Computed properties of WTaGeSi3 (P4mm)

WTaGeSi3 was built from WMoGeSi3 (P4mm; itself made from WSi2 by substitution) by replacing Mo by Ta.

Structure relaxed by PBEsol in the program GPAW. Relaxed separately: the machine-learned potential SevenNet-l3i5.

Computing times, on virtual CPUs of a shared server
Method | k-points | One run
PBEsol (GPAW) | 11×11×5 | 82 s on 2 CPUs
SCAN (VASP) | 11×11×5 | not given
SevenNet-l3i5 | n/a | under 1 s on 1 CPU
One run is the wall time to compute the 6-atom cell from scratch, at fixed geometry with those k-points, plus any analysis of its bands, orbitals and charges, which differs between methods.

The density of states is a broadened average over interpolated bands, and can be 20% or more from the value at the Fermi level itself.

data_WTaGeSi3
_symmetry_space_group_name_H-M 'P4mm'
_symmetry_Int_Tables_number 99
_cell_length_a 3.257
_cell_length_b 3.257
_cell_length_c 8.083
_cell_angle_alpha 90
_cell_angle_beta 90
_cell_angle_gamma 90
loop_
_atom_site_label
_atom_site_fract_x
_atom_site_fract_y
_atom_site_fract_z
Si1 0 0 0.3367
Si2 0 0 0.6709
Si3 0.5 0.5 0.8334
Ge1 0.5 0.5 0.1633
Ta1 0.5 0.5 0.5017
W1 0 0 0.9939

At 0 K, SevenNet-l3i5 finds no imaginary vibration in a supercell of 24 atoms.

Formation energy (eV/atom): PBEsol gives −0.380, SevenNet-l3i5 gives −0.284
Volume per atom (Å³): PBEsol gives 14.29, SevenNet-l3i5 gives 14.53
Bulk modulus (GPa): SevenNet-l3i5 gives 200
Density of states at E_F (states/eV per atom): PBEsol gives 0.22

It has no band gap in PBEsol, and the states at the Fermi level are mainly W d and Ta d.